Relaxed structures: BaAg2ZrTe4

In BaAg2ZrTe4 at 4 GPa, every Zr atom was replaced by Ti, Sn or Hf. Each began in the structure of BaAg2ZrTe4, and the atoms and the lattice relaxed at 4 GPa within its symmetry.

BaAg2TiTe4 (Cmm2), at 4 GPa, relaxed in PBE (VASP):
{"group": "Cmm2", "cell": {"a": 7.835, "b": 10.159, "c": 5.907}, "sites": [["Ag", "4c", 0.25, 0.25, 0.937], ["Ba", "2b", 0, 0.5, 0.2086], ["Te", "4d", 0.2347, 0.5, 0.7046], ["Te", "4e", 0, 0.1812, 0.271], ["Ti", "2a", 0, 0, 0.9662]]}

BaAg2SnTe4 (Cmm2), at 4 GPa, relaxed in PBE (VASP):
{"group": "Cmm2", "cell": {"a": 9.277, "b": 10.843, "c": 4.859}, "sites": [["Ag", "4c", 0.25, 0.25, 0.9614], ["Ba", "2b", 0, 0.5, 0.1621], ["Sn", "2a", 0, 0, 0.9738], ["Te", "4d", 0.2472, 0.5, 0.6722], ["Te", "4e", 0, 0.2071, 0.2985]]}

BaAg2HfTe4 (Cmm2), at 4 GPa, relaxed in PBE (VASP):
{"group": "Cmm2", "cell": {"a": 8.428, "b": 10.225, "c": 5.713}, "sites": [["Ag", "4c", 0.25, 0.25, 0.9534], ["Ba", "2b", 0, 0.5, 0.1982], ["Hf", "2a", 0, 0, 0.9442], ["Te", "4d", 0.2245, 0.5, 0.7002], ["Te", "4e", 0, 0.1865, 0.2752]]}
